Al2PBr (R3m)

This crystal was built from Ga2PBr (R3m; itself made from GaS by substitution) by replacing Ga by Al.

Structure relaxed by PBE+D3(BJ) in the program VASP. Also run on that structure: G0W0@PBEsol (VASP), r2SCAN (GPAW) and the hybrid HSE06@PBE (GPAW).

Computing times, on virtual CPUs of a shared server
Method | k-points | One run
PBE+D3(BJ) (VASP) | 9×9×9 | not given
r2SCAN (GPAW) | 9×9×9 | 12 min on 2 CPUs
HSE06@PBE (GPAW) | 5×5×5 | 3.9 min on 2 CPUs
G0W0@PBEsol (VASP) | 4×4×4 | not given
One run is the wall time to compute the 4-atom cell from scratch, at fixed geometry with those k-points, plus any analysis of its bands, orbitals and charges, which differs between methods.

A machine-learned potential finds that this structure, once disturbed, distorts and gains at least 152 meV per atom. The G0W0@PBEsol gap is rough, as its k-mesh is coarse. The HSE06@PBE k-mesh misses a band edge, which was reached by a step of 0.33 eV along the PBE+D3(BJ) bands. The formation energy's elemental references include the Br2 molecule and orthorhombic P. In PBE+D3(BJ), the valence edge lies off the points of symmetry and was only roughly located, which at times puts the hole mass 10% or more off.

Property | Method and value
Band gap (eV) | PBE+D3(BJ) gives 0.66, G0W0@PBEsol gives 1.06, r2SCAN gives 0.78, HSE06@PBE gives 1.11
Formation energy (eV/atom) | PBE+D3(BJ) gives −0.224
Volume per atom (Å³) | PBE+D3(BJ) gives 25.60
Bulk modulus (GPa) | PBE+D3(BJ) gives 26
Harmonic-mean electron mass (m_e) | PBE+D3(BJ) gives 0.419
Harmonic-mean hole mass (m_e) | PBE+D3(BJ) gives 0.42
Shear modulus (GPa) | PBE+D3(BJ) gives 12
Highest TO phonon at Γ (cm⁻¹) | PBE+D3(BJ) gives 482

In PBE+D3(BJ) the gap is indirect; the valence edge is mainly Br p, P p and Al s.

At 0 K, PBE+D3(BJ) finds no imaginary vibration at the zone centre.

The crystal is trigonal (R3m). Its primitive cell in extended XYZ format, in Å:
4
Lattice="1.9421 3.3638 0 -1.9421 3.3638 0 0 -2.2425 7.8369" pbc="T T T"
P 0 0 5.731
Al 0 4.485 6.292
Al 0 0 1.069
Br 0 4.485 2.582